Monoclinic TiTa2Si2Ge4 from first principles

This crystal was built from TiTa2Ge6 (C222) by replacing 33.3% of the Ge by Si in an ordered pattern.

Structure relaxed by r2SCAN in the program VASP. Relaxed separately: PBEsol (VASP) and the machine-learned potential PET-MAD-S 1.6.

Computing times, on virtual CPUs of a shared AMD EPYC server
Method | k-points | One run
r2SCAN (VASP) | 7×7×5 | not given
r2SCAN (GPAW) | 7×7×5 | 2.8 min on 8 CPUs
PBEsol (VASP) | 7×7×5 | not given
v2-sregTM (VASP) | 7×7×5 | not given
PET-MAD-S 1.6 | n/a | under 1 s on 1 CPU
One run is the wall time to compute the 9-atom cell from scratch, at fixed geometry with those k-points, plus any analysis of its bands, orbitals and charges, which differs between methods.

The density of states is a broadened average over interpolated bands, and can be 20% or more from the value at the Fermi level itself.

The crystal is monoclinic (C2). Its primitive cell in POSCAR format:
TiTa2Si2Ge4
1.0
-0.0024 -4.2352 -2.4334
-0.0024 4.2352 -2.4334
6.7059 0 0.0067
Ti Ge Si Ta
1 4 2 2
Direct
0.0024 0.9976 0
0.6588 0.3412 0
0.3391 0.6609 0
0.1709 0.3283 0.3341
0.6717 0.8291 0.6659
0.8263 0.6659 0.3316
0.3341 0.1737 0.6684
0.9995 0.5027 0.663
0.4973 0.0005 0.337

At 0 K, PET-MAD-S 1.6 finds no imaginary vibration in a supercell of 72 atoms. Its r2SCAN energy of mixing from TiTa2Ge6 and TiTa2Si6 in the C222 structure is +17 meV/atom.

Property | Method and value
Formation energy (eV/atom) | r2SCAN gives −0.333, PBEsol gives −0.460, PET-MAD-S 1.6 gives −0.331
Volume per atom (Å³) | r2SCAN gives 15.36, PBEsol gives 15.15, PET-MAD-S 1.6 gives 15.25
Bulk modulus (GPa) | PET-MAD-S 1.6 gives 140
Density of states within 0.4 eV of E_F (states/eV per atom) | r2SCAN gives 0.27, PBEsol gives 0.29

It has no band gap in r2SCAN, and the states at the Fermi level are mainly Ta d and Ti d.